Relaxed structures: Pt2NiCu3

In Pt2NiCu3, every Cu atom was replaced by Co or Ag. Each began in the structure of Pt2NiCu3, and the atoms and the lattice relaxed within its symmetry.

Pt2NiCu3 (C2/m), relaxed in PBEsol:
{"group": "C2/m", "cell": {"a": 8.567, "b": 2.66, "c": 7.238, "beta": 114.17}, "sites": [["Cu", "2b", 0, 0.5, 0], ["Cu", "4i", 0.1664, 0, 0.3442], ["Ni", "2d", 0, 0.5, 0.5], ["Pt", "4i", 0.1639, 0, 0.8215]]}

Pt2NiCu3 (C2/m), relaxed in r2SCAN+rVV10:
{"group": "C2/m", "cell": {"a": 8.562, "b": 2.667, "c": 7.229, "beta": 114.05}, "sites": [["Cu", "2b", 0, 0.5, 0], ["Cu", "4i", 0.1665, 0, 0.3451], ["Ni", "2d", 0, 0.5, 0.5], ["Pt", "4i", 0.1636, 0, 0.8208]]}

Pt2NiCu3 (C2/m), relaxed in HSE06:
{"group": "C2/m", "cell": {"a": 8.705, "b": 2.696, "c": 7.223, "beta": 114.2}, "sites": [["Cu", "2b", 0, 0.5, 0], ["Cu", "4i", 0.1653, 0, 0.3427], ["Ni", "2d", 0, 0.5, 0.5], ["Pt", "4i", 0.1633, 0, 0.82]]}

Pt2NiCo3 (C2/m), spin-polarized, relaxed in PBEsol:
{"group": "C2/m", "cell": {"a": 8.516, "b": 2.622, "c": 7.225, "beta": 114.79}, "sites": [["Co", "2b", 0, 0.5, 0], ["Co", "4i", 0.1688, 0, 0.3446], ["Ni", "2d", 0, 0.5, 0.5], ["Pt", "4i", 0.1624, 0, 0.8219]]}

Pt2NiCo3 (C2/m), spin-polarized, relaxed in r2SCAN+rVV10:
{"group": "C2/m", "cell": {"a": 8.582, "b": 2.646, "c": 7.18, "beta": 114.48}, "sites": [["Co", "2b", 0, 0.5, 0], ["Co", "4i", 0.1686, 0, 0.3476], ["Ni", "2d", 0, 0.5, 0.5], ["Pt", "4i", 0.1632, 0, 0.8205]]}

Pt2NiCo3 (C2/m), spin-polarized, relaxed in HSE06:
{"group": "C2/m", "cell": {"a": 8.927, "b": 2.757, "c": 6.987, "beta": 111.83}, "sites": [["Co", "2b", 0, 0.5, 0], ["Co", "4i", 0.1639, 0, 0.3445], ["Ni", "2d", 0, 0.5, 0.5], ["Pt", "4i", 0.1641, 0, 0.8188]]}

Pt2NiAg3 (C2/m), relaxed in PBEsol:
{"group": "C2/m", "cell": {"a": 9.402, "b": 2.758, "c": 7.649, "beta": 115.56}, "sites": [["Ag", "2b", 0, 0.5, 0], ["Ag", "4i", 0.1607, 0, 0.3395], ["Ni", "2d", 0, 0.5, 0.5], ["Pt", "4i", 0.1658, 0, 0.8225]]}

Pt2NiAg3 (C2/m), relaxed in r2SCAN+rVV10:
{"group": "C2/m", "cell": {"a": 9.469, "b": 2.767, "c": 7.643, "beta": 115.55}, "sites": [["Ag", "2b", 0, 0.5, 0], ["Ag", "4i", 0.16, 0, 0.3399], ["Ni", "2d", 0, 0.5, 0.5], ["Pt", "4i", 0.1656, 0, 0.8212]]}

Pt2NiAg3 (C2/m), relaxed in HSE06:
{"group": "C2/m", "cell": {"a": 9.55, "b": 2.803, "c": 7.653, "beta": 115.63}, "sites": [["Ag", "2b", 0, 0.5, 0], ["Ag", "4i", 0.1611, 0, 0.3387], ["Ni", "2d", 0, 0.5, 0.5], ["Pt", "4i", 0.1639, 0, 0.8197]]}

Pt2NiAg3 (C2/m), held on the lattice of Pt2NiCu3, relaxed in r2SCAN:
{"group": "C2/m", "cell": {"a": 8.595, "b": 2.676, "c": 7.264, "beta": 114.09}, "sites": [["Ag", "2b", 0, 0.5, 0], ["Ag", "4i", 0.1616, 0, 0.3427], ["Ni", "2d", 0, 0.5, 0.5], ["Pt", "4i", 0.166, 0, 0.8215]]}

Pt2NiAg3 (C2/m), held on the lattice of Pt2NiCu3, relaxed in PBEsol:
{"group": "C2/m", "cell": {"a": 8.567, "b": 2.66, "c": 7.238, "beta": 114.17}, "sites": [["Ag", "2b", 0, 0.5, 0], ["Ag", "4i", 0.1618, 0, 0.3423], ["Ni", "2d", 0, 0.5, 0.5], ["Pt", "4i", 0.1662, 0, 0.8221]]}

Pt2NiAg3 (C2/m), held on the lattice of Pt2NiCu3, relaxed in r2SCAN+rVV10:
{"group": "C2/m", "cell": {"a": 8.562, "b": 2.667, "c": 7.23, "beta": 114.05}, "sites": [["Ag", "2b", 0, 0.5, 0], ["Ag", "4i", 0.1615, 0, 0.3428], ["Ni", "2d", 0, 0.5, 0.5], ["Pt", "4i", 0.1661, 0, 0.8215]]}

Pt2NiAg3 (C2/m), held on the lattice of Pt2NiCu3, relaxed in HSE06:
{"group": "C2/m", "cell": {"a": 8.704, "b": 2.696, "c": 7.224, "beta": 114.21}, "sites": [["Ag", "2b", 0, 0.5, 0], ["Ag", "4i", 0.161, 0, 0.342], ["Ni", "2d", 0, 0.5, 0.5], ["Pt", "4i", 0.1659, 0, 0.8208]]}
